Cubic SnPb3 from first principles

SnPb3 was modelled from ZnPb3 (Fm-3m) by replacing Zn by Sn.

Structure relaxed by PBE in the program ABINIT. Relaxed separately: the machine-learned potential PET-OMat-S and PBEsol (VASP).

Computing times, on virtual CPUs of a shared Intel Xeon (Granite Rapids) server
Method | k-points | One run
PBE (ABINIT) | 8×8×8 | 2 min on 2 CPUs
PBEsol (VASP) | 8×8×8 | not given
LAK (VASP) | 8×8×8 | not given
PET-OMat-S | n/a | under 1 s on 1 CPU
One run is the wall time to compute the 4-atom cell from scratch, at fixed geometry with those k-points, plus any analysis of its bands, orbitals and charges, which differs between methods.

A machine-learned potential finds that this structure, once disturbed, distorts and gains at least 8 meV per atom. The density of states is a broadened average over interpolated bands, and can be 20% or more from the value at the Fermi level itself. The Fermi velocity is from interpolated bands, which at times puts it 10 to 20% too low.

Property | Method and value
Formation energy (eV/atom) | PBE gives 0.044, PET-OMat-S gives 0.039, PBEsol gives 0.028
Volume per atom (Å³) | PBE gives 31.23, PET-OMat-S gives 31.17, PBEsol gives 29.32
Density of states at E_F (states/eV per atom) | PBE gives 0.56, PBEsol gives 0.56
Mean Fermi velocity (10⁵ m/s) | PBE gives 10.4, PBEsol gives 10.5

It has no band gap in PBE, and the states at the Fermi level are mainly Pb p and Sn p. With 11×11×11 k-points in place of 8×8×8, PBE gives a mean Fermi velocity of 11.3 × 10⁵ m/s.

At 0 K, PET-OMat-S finds almost no stiffness against one strain. In PBE it is unstable against its elements.

The crystal is cubic (Fm-3m). Its primitive cell in extended XYZ format, in Å:
4
Lattice="0 3.9675 3.9675 3.9675 0 3.9675 3.9675 3.9675 0" pbc="T T T"
Sn 0 0 0
Pb 1.984 1.984 1.984
Pb 5.951 5.951 5.951
Pb 3.968 3.968 3.968